Computed properties of Mg6Se5O (P31m)

This crystal was built from MgSe (P63mc) by replacing 16.7% of the Se by O in an ordered pattern.

Structure relaxed by r2SCAN in the program VASP. Also run on that structure: the hybrid HSE06 (VASP).

Computing times, on virtual CPUs of a shared Intel Xeon server
Method | k-points | One run
r2SCAN (VASP) | 4×4×4 | 3.3 min on 1 CPU
r2SCAN-L (VASP) | 4×4×4 | 4 min on 2 CPUs
RS-DDH (VASP) | 2×2×2 | 2.6 min on 1 CPU
HSE06 (VASP) | 3×3×3 | 8.9 min on 2 CPUs
One run is the wall time to compute the 12-atom cell from scratch, at fixed geometry with those k-points, plus any analysis of its bands, orbitals and charges, which differs between methods. One run of RS-DDH (VASP) leaves out the run for its permittivity. Semilocal runs correct the energies, forces and stresses of HSE06 (VASP) for a coarse k-mesh, and a single run's time leaves them out.

For the thermal conductivity, force constants were fitted to randomly displaced supercells, with k-meshes of their own, for the phonons' Boltzmann equation with three-phonon, four-phonon and isotope scattering. The crystal is perfect, ordered and at its 0 K volume, and conduction and scattering by electrons are left out. With r2SCAN or PBEsol, half of about 90 measured crystals came within a fifth and nine in ten within a factor of 2, not counting the softest and most anharmonic, for which no value is given. Where no program gave Born charges under r2SCAN, PBEsol's were used, which in eleven tests changed a value by up to 4%. A random alloy can conduct several times less than an ordered one, and tens of times less if its masses differ widely. A learned potential lacks long-range dipole forces, and is typically 10 to 25% from DFT. The HSE06 k-mesh is coarse, which can put its gap about 0.05 eV off.

Method | Band gap (eV) | Formation energy (eV/atom) | Volume per atom (Å³) | Mean lattice thermal conductivity at 300 K (W/(m K))
r2SCAN | 2.68 | −1.653 | 23.00 | 7.8
HSE06 | 3.04 | n/a | n/a | n/a

In r2SCAN the gap is direct in this ordered cell; the valence edge is mainly Se p; the conduction edge is mainly Se s and Mg s. The machine-learned potential PET-OMAD-S+D3(BJ) disagrees on the mean lattice thermal conductivity at 300 K, giving 3.9 W/(m K). PBEsol in the program VASP disagrees on the mean lattice thermal conductivity at 300 K, giving 5.0 W/(m K).

At 0 K, r2SCAN finds no imaginary vibration at the zone centre. Its r2SCAN energy of mixing from MgSe and MgO in the P63mc structure is +63 meV/atom.

Trigonal, P31m (No. 157), with a = 7.020 Å, c = 6.467 Å
Mg 1a (0, 0, 0.070), 2b (1/3, 2/3, 0.990), 3c (0, 0.2775, 0.480)
O 1a (0, 0, 0.381)
Se 2b (1/3, 2/3, 0.385), 3c (0, 0.3138, 0.877)